Relaxed structures: TiPtGe

Biaxial strain was applied to TiPtGe in the (001) plane. Positive strain is tensile. Indices refer to the conventional cell of the ordered crystal (F-43m). The atoms and the rest of the lattice relaxed, so that the only stress is the imposed one.

TiPtGe (F-43m), -0.8% biaxial strain in the (001) plane, relaxed in PBEsol (VASP):
{"group": "I-4m2", "cell": {"a": 4.151, "c": 5.979}, "sites": [["Ge", "2b", 0, 0, 0.5], ["Pt", "2d", 0, 0.5, 0.75], ["Ti", "2a", 0, 0, 0]]}

TiPtGe (F-43m), +0.8% biaxial strain in the (001) plane, relaxed in PBEsol (VASP):
{"group": "I-4m2", "cell": {"a": 4.218, "c": 5.861}, "sites": [["Ge", "2b", 0, 0, 0.5], ["Pt", "2d", 0, 0.5, 0.75], ["Ti", "2a", 0, 0, 0]]}

TiPtGe (F-43m), +1.6% biaxial strain in the (001) plane, relaxed in PBEsol (VASP):
{"group": "I-4m2", "cell": {"a": 4.252, "c": 5.805}, "sites": [["Ge", "2b", 0, 0, 0.5], ["Pt", "2c", 0, 0.5, 0.25], ["Ti", "2a", 0, 0, 0]]}

TiPtGe (F-43m), +1.6% biaxial strain in the (001) plane, other dimensions held, relaxed in PBEsol (VASP):
{"group": "I-4m2", "cell": {"a": 4.252, "c": 5.918}, "sites": [["Ge", "2b", 0, 0, 0.5], ["Pt", "2c", 0, 0.5, 0.25], ["Ti", "2a", 0, 0, 0]]}
